Triclinic FeC2N2S2 from first principles

The starting structure is Crystallography Open Database 4350773.

How was it computed?
The DFT code relaxed the cell in rVV10, with the DFT code's soft PAW datasets, plane waves to 420 eV, Gaussian smearing of 0.1 eV.

Computing times, on virtual CPUs of a shared Intel Xeon (Granite Rapids) server
Method | k-points | One run
rVV10 | 6×5×5 | 1.9 min on 6 CPUs
HSE06 | 3×3×3 | 10 min on 6 CPUs
One run is the wall time to compute the 14-atom cell from scratch, at fixed geometry with those k-points, plus any analysis of its bands, orbitals and charges, which differs between methods.

The formation energy's elemental references include diamond-cubic C and the S8 molecule. Bulk FeC2N2S2 was computed with one antiparallel order, which can lower its symmetry. At its relaxed geometry under rVV10, the parallel order ends about 20 meV per magnetic atom higher, and no other order was tried. The geometry comes from the rVV10 functional, which tends to make lattice constants too large, by up to about 3%.

Where are the atoms?
data_FeC2N2S2
_symmetry_space_group_name_H-M 'P-1'
_symmetry_Int_Tables_number 2
_cell_length_a 3.664
_cell_length_b 5.434
_cell_length_c 5.853
_cell_angle_alpha 78.95
_cell_angle_beta 87.52
_cell_angle_gamma 72.96
loop_
_atom_site_label
_atom_site_fract_x
_atom_site_fract_y
_atom_site_fract_z
C1 0.7654 0.4884 0.2156
N1 0.8499 0.2844 0.1564
S1 0.3505 0.2091 0.7275
Fe1 0 0 0

What is known of its stability?
In rVV10 it is unstable against its elements.

What does the calculation predict?
Property | rVV10
Band gap (eV) | 0.37
Formation energy (eV/atom) | 0.058
Volume per atom (Å³) | 15.62

In rVV10 the gap is indirect; the valence edge is mainly Fe d; the conduction edge is mainly Fe d. r2SCAN in a DFT program has no result, as it didn't converge within the allowed steps.

What has been measured?
A sample of this composition has been made, with a cell that fits C2/m (Bassey et al., 2020).